Crystal record: Mo2TaNbC4 (Pmmm)

This crystal was derived from Ti2TaNbC4 (Pmmm; itself made from TaC by substitution) by replacing Ti by Mo.

Method
Structure relaxed by r2SCAN in our DFT code. Relaxed separately: the hybrid HSE06 (our DFT code), PBEsol (our DFT code) and the machine-learned potential PET-OMAD-S.

Computing times, on virtual CPUs of a shared AMD EPYC server
Method | k-points | One run
r2SCAN (our DFT code) | 12×9×6 | 46 s on 1 CPU
r2SCAN (VASP) | 12×9×6 | not given
PBEsol (our DFT code) | 12×9×6 | 40 s on 1 CPU
r2SCAN+SOC (our DFT code) | 12×9×6 | 58 s on 2 CPUs
HSE06 (our DFT code) | 10×7×5 | 32 s on 4 CPUs
PET-OMAD-S | n/a | under 1 s on 1 CPU
One run is the wall time to compute the 8-atom cell from scratch, at fixed geometry with those k-points, plus any analysis of its bands, orbitals and charges, which differs between methods.

The formation energy's elemental references include diamond-cubic C. HSE06 tends to make a metal's bands too wide and its moments too large, so a GGA is often nearer to measurement. The density of states is a broadened average over interpolated bands, and can be 20% or more from the value at the Fermi level itself.

Structure
The crystal is orthorhombic (Pmmm). Its primitive cell in extended XYZ format, in Å:
8
Lattice="3.1279 0 0 0 4.4179 0 0 0 6.2386" pbc="T T T"
C 0 2.209 1.545
C 0 2.209 4.694
C 1.564 0 0
C 1.564 0 3.119
Mo 0 0 4.639
Mo 0 0 1.599
Nb 1.564 2.209 3.119
Ta 1.564 2.209 0

Properties
Property | r2SCAN | HSE06 | PBEsol | PET-OMAD-S
Formation energy (eV/atom) | −0.305 | −0.261 | −0.288 | −0.275
Volume per atom (Å³) | 10.78 | 10.57 | 10.57 | 10.60
Bulk modulus (GPa) | n/a | n/a | 342 | 308
Density of states at E_F (states/eV per atom) | 0.47 | 0.38 | 0.47 | n/a
Shear modulus (GPa) | n/a | n/a | 203 | 147
Debye temperature from elasticity (K) | n/a | n/a | 675 | 578
Highest phonon at Γ (cm⁻¹) | n/a | n/a | 697 | 692

It has no band gap in r2SCAN. It has none in HSE06 either.

Stability
At 0 K, PBEsol finds no imaginary vibration at the zone centre, though PET-OMAD-S finds it unstable, with imaginary vibration at the zone centre (down to 75i cm⁻¹).